Trigonal TaWSSe3 from first principles

TaWSSe3 was built from NbWSSe3 (P3m1; itself made from WSe2 by substitution) by replacing Nb by Ta.

VASP relaxed the cell in rev-vdW-DF2, with PBE PAW potentials (S, Se, Ta_pv, W_sv), a 500 eV cutoff, Gaussian smearing of 0.1 eV.

Computing times, on virtual CPUs of a shared server
Method | k-points | One run
rev-vdW-DF2 (VASP) | 12×12×3 | not given
r2SCAN (GPAW) | 12×12×3 | 2.4 min on 4 CPUs
One run is the wall time to compute the 6-atom cell from scratch, at fixed geometry with those k-points, plus any analysis of its bands, orbitals and charges, which differs between methods.

The density of states is a broadened average over interpolated bands, and can be 20% or more from the value at the Fermi level itself. The formation energy's elemental references include the S8 molecule.

{"space_group": "P3m1 (No. 156)", "abc_angstrom": [3.344, 3.344, 12.795], "angles": [90, 90, 120], "sites": [["S", "1b", 0.3333, 0.6667, 0.6216], ["Se", "1b", 0.3333, 0.6667, 0.8775], ["Se", "1c", 0.6667, 0.3333, 0.3837], ["Se", "1c", 0.6667, 0.3333, 0.1226], ["Ta", "1c", 0.6667, 0.3333, 0.7415], ["W", "1b", 0.3333, 0.6667, 0.2531]]}

Formation energy (eV/atom): rev-vdW-DF2 gives −0.775
Volume per atom (Å³): rev-vdW-DF2 gives 20.65
Density of states at E_F (states/eV per atom): rev-vdW-DF2 gives 0.45

It has no band gap in rev-vdW-DF2, and the states at the Fermi level are mainly Ta d.